Relaxed structures: W6ZnSiSe6

In W6ZnSiSe6, every Se atom was replaced by S or Te. Each began in the structure of W6ZnSiSe6, and the atoms and the lattice relaxed within its symmetry.

W6ZnSiTe6 (P-6), held on the lattice of W6ZnSiSe6, relaxed in PBE (VASP):
{"group": "P-6", "cell": {"a": 8.298, "c": 4.6}, "sites": [["Si", "1e", "2/3", "1/3", 0], ["Te", "3j", 0.0025, 0.7624, 0], ["Te", "3k", 0.4332, 0.0923, 0.5], ["W", "3j", 0.1254, 0.5112, 0], ["W", "3k", 0.1755, 0.7183, 0.5], ["Zn", "1b", 0, 0, 0.5]]}
